Relaxed structures: RbKPb2I6

In RbKPb2I6, one I atom in 18 (site 1 of 2) was replaced by S, Se or Te. All runs used one cell of 30 atoms, in which the atoms and the lattice relaxed.

RbKPb2I6 (R3), relaxed in SG4 (VASP):
{"group": "R3", "cell": {"a": 8.622, "c": 21.65}, "sites": [["I", "9b", 0.0686, 0.3452, 0.7918], ["I", "9b", 0.0838, 0.7373, 0.2912], ["K", "3a", 0, 0, 0.5051], ["Pb", "3a", 0, 0, 0.2135], ["Pb", "3a", 0, 0, 0.7158], ["Rb", "3a", 0, 0, 0.9975]]}

RbKPb2I6 (R3), relaxed in CAM-B3LYP (our DFT code):
{"group": "R3", "cell": {"a": 8.696, "c": 22.75}, "sites": [["I", "9b", 0.0547, 0.337, 0.7894], ["I", "9b", 0.0713, 0.7306, 0.2879], ["K", "3a", 0, 0, 0.51], ["Pb", "3a", 0, 0, 0.2162], ["Pb", "3a", 0, 0, 0.7185], ["Rb", "3a", 0, 0, 0.0043]]}

RbKPb2I6 (R3), relaxed in HSE06 (our DFT code):
{"group": "R3", "cell": {"a": 8.694, "c": 22.1}, "sites": [["I", "9b", 0.0092, 0.397, 0.5418], ["I", "9b", 0.0113, 0.5988, 0.0428], ["K", "3a", 0, 0, 0.4935], ["Pb", "3a", 0, 0, 0.2845], ["Pb", "3a", 0, 0, 0.7867], ["Rb", "3a", 0, 0, 0.0006]]}

S substituting for I (site 1 of 2) in RbKPb2I6 (R3), 1 in 18, relaxed in r2SCAN (our DFT code):
30
Lattice="-4.3494 7.3986 -0.0839 4.3354 7.3901 -0.0639 -0.051 0.216 -21.7371" pbc="T T T"
Rb 4.219 7.613 -21.745
Pb -0.072 10.105 -20.747
I -1.049 12.604 -19.069
I -1.827 8.011 -19.049
I 2.58 9.667 -19.038
K -0.078 5.186 -17.856
Pb 0.002 0.318 -16.97
I 0.67 2.84 -15.303
I -2.619 5.773 -15.269
I 1.688 7.061 -15.326
Rb -0.164 10.079 -14.527
Pb -0.061 5.571 -13.121
S -0.866 7.761 -11.931
I -1.774 3.12 -11.781
I 2.526 4.635 -11.624
K -4.011 7.481 -11.126
Pb 0.002 9.552 -10.227
I 1.9 7.83 -8.497
I -2.536 9.192 -8.293
I 0.751 12.247 -8.334
Rb -0.023 4.861 -7.51
Pb 0.041 14.662 -6.465
I -0.983 2.463 -4.667
I 2.524 5.281 -4.692
I -1.685 6.895 -4.674
K -0.018 9.848 -3.634
Pb -0.021 4.862 -2.718
I -2.543 10.339 -1.062
I 1.662 11.758 -1.054
I 0.793 7.445 -1.034

S substituting for I (site 1 of 2) in RbKPb2I6 (R3), 1 in 18, relaxed in PBEsol (our DFT code):
30
Lattice="-4.289 7.2783 -0.0814 4.2892 7.2779 -0.0752 -0.0165 0.2288 -21.4046" pbc="T T T"
Rb 4.221 7.529 -21.438
Pb -0.027 9.962 -20.437
I -1.783 7.926 -18.753
I 2.605 9.517 -18.753
I -0.967 12.463 -18.782
K -0.029 5.134 -17.616
Pb 0.018 0.329 -16.705
I -2.535 5.654 -15.061
I 1.726 6.937 -15.086
I 0.668 2.849 -15.047
Rb -0.143 9.904 -14.293
Pb -0.054 5.443 -12.952
S -0.848 7.637 -11.773
I -1.738 3.083 -11.597
I 2.516 4.544 -11.419
K -3.926 7.352 -10.945
Pb -0.001 9.436 -10.082
I 1.937 7.721 -8.388
I 0.751 12.026 -8.202
I -2.469 9.042 -8.13
Rb -0.01 4.81 -7.428
Pb 0.035 14.438 -6.387
I -0.961 2.44 -4.608
I 2.47 5.212 -4.636
I -1.653 6.772 -4.6
K -0.007 9.703 -3.605
Pb -0.023 4.797 -2.688
I 0.791 7.348 -1.017
I -2.471 10.195 -1.039
I 1.66 11.564 -1.04

S substituting for I (site 1 of 2) in RbKPb2I6 (R3), 1 in 18, relaxed in SG4 (VASP):
30
Lattice="-4.3054 7.3087 -0.0815 4.3033 7.3069 -0.0778 -0.0102 0.2329 -21.4815" pbc="T T T"
Rb 4.237 7.565 -21.546
Pb -0.024 10.01 -20.513
I -1.805 8.003 -18.812
I 2.599 9.526 -18.816
I -0.924 12.521 -18.842
K -0.027 5.159 -17.697
Pb 0.022 0.343 -16.762
I 0.633 2.869 -15.09
I -2.523 5.72 -15.108
I 1.76 6.934 -15.134
Rb -0.138 9.936 -14.366
Pb -0.046 5.467 -13.002
S -0.81 7.666 -11.813
I -1.767 3.158 -11.617
I 2.511 4.525 -11.465
K -3.92 7.354 -11.002
Pb 0.003 9.473 -10.121
I 1.966 7.786 -8.419
I -2.465 9.037 -8.169
I 0.707 12.053 -8.201
Rb -0.007 4.819 -7.481
Pb 0.035 14.493 -6.417
I -0.913 2.443 -4.608
I 2.461 5.278 -4.638
I -1.676 6.768 -4.617
K -0.008 9.747 -3.645
Pb -0.026 4.821 -2.697
I 0.748 7.385 -1.016
I -2.466 10.275 -1.038
I 1.679 11.582 -1.044

S substituting for I (site 1 of 2) in RbKPb2I6 (R3), 1 in 18, relaxed in HSE06 (our DFT code):
30
Lattice="-4.3332 7.4324 -0.0626 4.3175 7.4229 -0.0365 -0.0658 0.1436 -21.9128" pbc="T T T"
Rb 4.178 7.547 -21.902
Pb -0.098 10.069 -20.88
I -1.858 7.979 -19.179
I 2.552 9.6 -19.174
I -1.027 12.556 -19.19
K -0.096 5.117 -18.016
Pb -0.01 0.259 -17.099
I 0.651 2.762 -15.47
I -2.591 5.77 -15.368
I 1.638 7.007 -15.446
Rb -0.163 10.083 -14.634
Pb -0.087 5.61 -13.18
S -0.88 7.801 -12.019
I -1.781 3.174 -11.849
I 2.512 4.609 -11.748
K -4.006 7.471 -11.133
Pb -0.003 9.57 -10.295
I 1.862 7.84 -8.546
I 0.748 12.325 -8.353
I -2.506 9.217 -8.335
Rb -0.019 4.851 -7.483
Pb 0.047 14.71 -6.478
I -0.943 2.466 -4.668
I 2.532 5.318 -4.684
I -1.694 6.901 -4.692
K -0.016 9.87 -3.633
Pb -0.023 4.871 -2.714
I 0.75 7.466 -1.015
I -2.538 10.38 -1.037
I 1.651 11.781 -1.024

Se substituting for I (site 1 of 2) in RbKPb2I6 (R3), 1 in 18, spin-polarized, relaxed in r2SCAN (our DFT code):
30
Lattice="-4.3754 7.4682 -0.054 4.3254 7.4391 -0.0818 0.0695 0.1985 -21.7036" pbc="T T T"
Rb 4.352 7.604 -21.745
Pb 0 10.149 -20.73
I -1.712 8.063 -19.003
I 2.716 9.719 -19.03
I -0.92 12.645 -19.008
K 0.066 5.229 -17.848
Pb 0.077 0.346 -16.989
I 0.818 2.836 -15.326
I 1.818 7.118 -15.31
I -2.46 5.911 -15.185
Rb 0.017 10.22 -14.67
Pb 0.001 5.486 -13.179
Se -1.002 7.894 -12.047
I -1.701 3.093 -11.722
I -1.639 12.058 -11.747
K -4.154 7.56 -10.909
Pb -0.02 9.782 -10.19
I 1.858 7.832 -8.45
I 0.767 12.344 -8.285
I -2.54 9.281 -8.213
Rb -0.012 4.862 -7.402
Pb -0.048 14.802 -6.435
I -0.986 2.461 -4.615
I 2.546 5.313 -4.636
I -1.7 6.918 -4.626
K -0.048 9.893 -3.625
Pb -0.04 4.916 -2.703
I 1.645 11.825 -1.05
I 0.782 7.486 -1.005
I -2.564 10.399 -1.036

Se substituting for I (site 1 of 2) in RbKPb2I6 (R3), 1 in 18, spin-polarized, relaxed in PBEsol (our DFT code):
30
Lattice="-4.3225 7.3617 -0.0616 4.2667 7.3292 -0.0906 0.0729 0.2228 -21.3376" pbc="T T T"
Rb 4.304 7.527 -21.393
Pb 0.011 10.025 -20.384
I -1.706 7.98 -18.686
I 2.685 9.585 -18.719
I -0.893 12.515 -18.693
K 0.069 5.182 -17.556
Pb 0.078 0.353 -16.687
I 0.785 2.848 -15.043
I 1.803 7.018 -15.035
I -2.421 5.848 -14.929
Rb -0.004 10.085 -14.431
Pb 0.008 5.411 -12.945
Se -1.031 7.822 -11.914
I -1.694 3.081 -11.525
I -1.644 11.887 -11.522
K -4.092 7.465 -10.754
Pb -0.032 9.601 -10.049
I 1.853 7.732 -8.328
I 0.73 12.157 -8.16
I -2.475 9.14 -8.055
Rb -0.018 4.801 -7.316
Pb -0.043 14.581 -6.35
I -0.957 2.444 -4.553
I 2.491 5.251 -4.576
I -1.682 6.807 -4.554
K -0.045 9.764 -3.605
Pb -0.039 4.842 -2.66
I 0.772 7.401 -1.003
I -2.51 10.258 -1.036
I 1.625 11.647 -1.037

Se substituting for I (site 1 of 2) in RbKPb2I6 (R3), 1 in 18, spin-polarized, relaxed in CAM-B3LYP (our DFT code):
30
Lattice="-4.3331 7.524 -0.0359 4.348 7.5325 -0.0359 -0.0024 0.0989 -22.6335" pbc="T T T"
Rb 4.3 7.642 -22.566
Pb -0.049 10.174 -21.528
I -1.73 8.025 -19.897
I 2.674 9.793 -19.856
I -1.008 12.677 -19.899
K -0.004 5.199 -18.6
Pb -0.011 0.233 -17.737
I 0.901 2.718 -16.167
I -2.5 5.825 -16.002
I 1.714 7.172 -16.049
Rb 0.097 10.313 -15.187
Pb -0.032 5.264 -13.816
I 2.656 10.472 -12.374
I -1.627 12.103 -12.351
Se -0.943 7.486 -12.177
K -4.258 7.492 -11.183
Pb 0.034 9.974 -10.335
I 1.787 7.874 -8.736
I -2.621 9.431 -8.633
I 0.91 12.557 -8.649
Rb 0.018 4.93 -7.459
Pb 0.012 14.996 -6.51
I -1.007 2.484 -4.798
I 2.636 5.372 -4.805
I -1.661 7.072 -4.816
K -0.008 10.009 -3.62
Pb -0.023 5.01 -2.701
I 0.834 7.571 -1.077
I -2.559 10.502 -1.064
I 1.67 12.017 -1.091

Se substituting for I (site 1 of 2) in RbKPb2I6 (R3), 1 in 18, spin-polarized, relaxed in HSE06 (our DFT code) (doubtful: the result may have an error that comes from the set-up or the analysis):
30
Lattice="-4.3428 7.5515 -0.0774 4.3344 7.5466 -0.0595 -0.0448 0.2008 -21.8877" pbc="T T T"
Rb 4.226 7.767 -21.896
Pb -0.102 10.31 -20.923
I -1.846 8.207 -19.188
I -0.99 12.857 -19.167
I 2.542 9.865 -19.089
K -0.065 5.35 -18.057
Pb -0.06 0.32 -17.15
I 0.786 2.904 -15.6
I 1.68 7.216 -15.398
I -2.49 6.104 -15.325
Rb 0.082 10.491 -15.196
Pb -0.011 5.287 -13.381
I 2.55 10.473 -12.083
I -1.587 12.008 -12.078
Se -0.92 7.576 -11.71
K -4.288 7.516 -11.021
Pb 0.023 9.939 -10.152
I 1.814 7.889 -8.471
I -2.663 9.431 -8.366
I 0.852 12.681 -8.4
Rb -0.008 4.95 -7.307
Pb 0.008 15.035 -6.471
I -0.967 2.569 -4.581
I 2.559 5.426 -4.607
I -1.68 7.063 -4.642
K -0.04 10.063 -3.601
Pb -0.041 5.019 -2.71
I 0.764 7.653 -0.983
I -2.572 10.586 -1.004
I 1.635 12.018 -1.015

Te substituting for I (site 1 of 2) in RbKPb2I6 (R3), 1 in 18, spin-polarized, relaxed in r2SCAN (our DFT code):
30
Lattice="-4.3589 7.5905 -0.0155 4.3127 7.5638 -0.0296 0.0362 0.0659 -21.884" pbc="T T T"
Pb -0.017 10.188 -20.854
I -1.733 8.036 -19.181
I 2.683 9.728 -19.149
I -0.934 12.734 -19.136
K 0.033 5.155 -18.062
Pb 0.055 0.134 -17.22
I 0.896 2.676 -15.579
I 1.751 7.08 -15.469
I -2.429 5.835 -15.43
Rb 0.133 10.283 -14.908
Pb 0.056 5.152 -13.464
I -1.547 12.092 -11.999
I 2.589 10.508 -11.94
Te -0.979 7.578 -11.756
K 4.221 7.55 -10.84
Pb 0.001 10.056 -10.032
I 1.728 7.959 -8.323
I -2.696 9.536 -8.284
I 0.81 12.765 -8.281
Rb -0.034 4.981 -7.221
Pb -0.031 15.135 -6.324
I 2.579 5.457 -4.554
I -1.696 7.119 -4.565
I -0.977 2.572 -4.533
K -0.067 10.109 -3.528
Pb -0.034 5.044 -2.649
I 0.76 7.671 -0.956
I 1.625 12.052 -0.961
I -2.589 10.626 -0.936
Rb 4.278 7.552 -0.042

Te substituting for I (site 1 of 2) in RbKPb2I6 (R3), 1 in 18, spin-polarized, relaxed in PBEsol (our DFT code):
30
Lattice="-4.3126 7.4376 -0.0043 4.2686 7.4124 -0.0449 0.1037 0.072 -21.4697" pbc="T T T"
Pb 0.056 9.976 -20.458
I -1.656 7.889 -18.798
I 2.746 9.518 -18.811
I -0.823 12.49 -18.759
K 0.126 5.044 -17.72
Pb 0.118 0.158 -16.862
I 0.896 2.644 -15.189
I 1.82 6.912 -15.189
I -2.333 5.69 -15.135
Rb 0.155 10.047 -14.519
Pb 0.074 5.151 -13.152
Te -1.034 7.664 -11.85
I -1.524 11.933 -11.677
I 2.61 10.396 -11.623
K 4.296 7.443 -10.612
Pb -0.007 9.8 -9.926
I 1.77 7.83 -8.17
I 0.726 12.39 -8.075
I -2.565 9.294 -8.049
Rb -0.044 4.868 -7.2
Pb -0.038 14.801 -6.221
I -0.941 2.505 -4.475
I 2.515 5.344 -4.496
I -1.658 6.921 -4.494
K -0.046 9.891 -3.522
Pb -0.03 4.928 -2.613
I 1.624 11.779 -0.959
I 0.762 7.501 -0.939
I -2.515 10.385 -0.937
Rb 4.244 7.386 -0.056

Te substituting for I (site 1 of 2) in RbKPb2I6 (R3), 1 in 18, spin-polarized, relaxed in CAM-B3LYP (our DFT code):
30
Lattice="-4.3633 7.5819 -0.0355 4.3316 7.5637 -0.0174 -0.046 0.0746 -22.6262" pbc="T T T"
Rb 4.257 7.634 -22.573
Pb -0.041 10.196 -21.535
I -1.792 8.023 -19.892
I -1.041 12.727 -19.884
I 2.621 9.783 -19.848
K -0.025 5.173 -18.652
Pb -4.349 7.717 -17.824
I 0.895 2.668 -16.194
I -2.535 5.777 -16.09
I 1.661 7.131 -16.042
Rb 0.064 10.31 -15.239
Pb -0.001 5.171 -13.924
I 2.555 10.5 -12.376
I -1.687 12.149 -12.402
Te -1.071 7.522 -12.123
K 4.154 7.563 -11.082
Pb -0.049 10.015 -10.312
I 1.65 8 -8.605
I -2.742 9.562 -8.607
I 0.832 12.767 -8.578
Rb -0.044 4.992 -7.385
Pb -4.308 7.533 -6.459
I -1.695 7.16 -4.781
I -0.987 2.571 -4.709
I 2.624 5.408 -4.748
K -0.022 10.093 -3.589
Pb 0.005 4.996 -2.694
I -2.594 10.586 -1.053
I 0.821 7.649 -1.039
I 1.645 12.071 -1.031

Te substituting for I (site 1 of 2) in RbKPb2I6 (R3), 1 in 18, spin-polarized, relaxed in HSE06 (our DFT code) (doubtful: the result may have an error that comes from the set-up or the analysis):
30
Lattice="-4.3557 7.5812 -0.0224 4.3249 7.5635 -0.0213 -0.0022 0.0632 -22.0552" pbc="T T T"
Pb -0.044 10.183 -21.023
I -1.788 8.039 -19.345
I 2.648 9.71 -19.289
I -0.943 12.727 -19.278
K 0.005 5.162 -18.219
Pb 0.022 0.138 -17.355
I 0.866 2.692 -15.729
I -2.436 5.852 -15.566
I 1.722 7.083 -15.572
Rb 0.113 10.319 -15.061
Pb 0.035 5.142 -13.58
I 2.548 10.495 -12.054
I -1.588 12.032 -12.088
Te -0.986 7.543 -11.805
K 4.198 7.529 -10.917
Pb 0.003 10.026 -10.096
I 1.752 7.979 -8.357
I -2.702 9.499 -8.354
I 0.81 12.758 -8.332
Rb -0.026 4.977 -7.277
Pb -0.006 15.116 -6.365
I -0.952 2.585 -4.562
I 2.567 5.459 -4.585
I -1.685 7.095 -4.608
K -0.051 10.103 -3.556
Pb -0.028 5.037 -2.667
I 0.759 7.677 -0.963
I 1.633 12.039 -0.965
I -2.571 10.625 -0.94
Rb 4.282 7.558 -0.02
